Computed properties of Y16Sc3Al5O36 (P1)

This crystal was modelled from Y4Al2O9 (P21/c) by replacing 37.5% of the Al by Sc in an ordered pattern.

We optimised the atoms and lattice with plane-wave PBEsol in our DFT code. We then ran the hybrid HSE06 (our DFT code) on the result.

Computing times, on virtual CPUs of a shared AMD EPYC server
Method | k-points | One run
PBEsol (our DFT code) | 3×2×2 | 1.8 min on 2 CPUs
r2SCAN (our DFT code) | 3×2×2 | 88 s on 4 CPUs
MVS (VASP) | 3×2×2 | not given
HSE06 (our DFT code) | 2×1×1 | 39 s on 4 CPUs
DD-PBE0 (our DFT code) | 2×1×1 | 50 s on 4 CPUs
One run is the wall time to compute the 60-atom cell from scratch, at fixed geometry with those k-points, plus any analysis of its bands, orbitals and charges, which differs between methods. One run of DD-PBE0 (our DFT code) leaves out the run for its permittivity.

Method | Band gap (eV) | Formation energy (eV/atom) | Volume per atom (Å³) | Mean static permittivity
PBEsol | 3.91 | −3.470 | 13.79 | 15.9
HSE06 | 5.55 | n/a | n/a | n/a

In PBEsol the gap is indirect; the valence edge is mainly O p.

At 0 K, PBEsol finds no imaginary vibration at the zone centre. Its PBEsol energy of mixing from Y4Al2O9 and Y4Sc2O9 in the P21/c structure is +14 meV/atom.

The crystal is triclinic (P1). Its primitive cell in POSCAR format:
Y16Sc3Al5O36
1.0
7.2868 0.0042 0.0036
0.0059 10.5491 0.0233
-3.4922 0.0215 10.7656
O Al Sc Y
36 5 3 16
Direct
0.5612 0.5052 0.8899
0.4363 0.0068 0.6108
0.4387 0.4946 0.1113
0.5564 0.9954 0.3892
0.078 0.4861 0.8927
0.9193 0.9916 0.6031
0.923 0.5126 0.1052
0.0789 0.0112 0.3954
0.6926 0.5134 0.658
0.3129 0.0101 0.8495
0.3067 0.4877 0.3436
0.6982 0.9854 0.1658
0.6467 0.7303 0.4599
0.3587 0.2321 0.0386
0.2082 0.4922 0.6469
0.3603 0.2675 0.5394
0.44 0.7439 0.6132
0.561 0.2426 0.8838
0.5664 0.2631 0.3882
0.4372 0.7586 0.1145
0.0712 0.746 0.4638
0.9219 0.2474 0.0392
0.9276 0.2655 0.5177
0.0752 0.7526 0.9628
0.801 0.7514 0.7405
0.1934 0.2463 0.7556
0.2125 0.2474 0.2572
0.7937 0.7426 0.2431
0.2531 0.7609 0.7808
0.7533 0.2592 0.7168
0.7587 0.2475 0.2333
0.247 0.7372 0.2809
0.2016 0.0079 0.1505
0.7924 0.4897 0.3512
0.7985 0.9934 0.8531
0.6477 0.7691 0.9629
0.6576 0.6729 0.6084
0.3437 0.1715 0.89
0.3453 0.3289 0.3915
0.6568 0.8272 0.1108
0.7825 0.327 0.3752
0.2007 0.6717 0.6236
0.8049 0.1725 0.8771
0.195 0.8285 0.1234
0.8359 0.616 0.9086
0.1592 0.1208 0.5827
0.1646 0.3838 0.0886
0.8315 0.8838 0.4064
0.3426 0.6277 0.9446
0.653 0.1267 0.5553
0.6598 0.3733 0.0592
0.3386 0.8726 0.4426
0.0209 0.5989 0.3011
0.9772 0.1093 0.207
0.9748 0.3954 0.6947
0.0252 0.8959 0.797
0.523 0.6149 0.2842
0.4738 0.1199 0.2188
0.4805 0.3829 0.7165
0.5233 0.8839 0.7842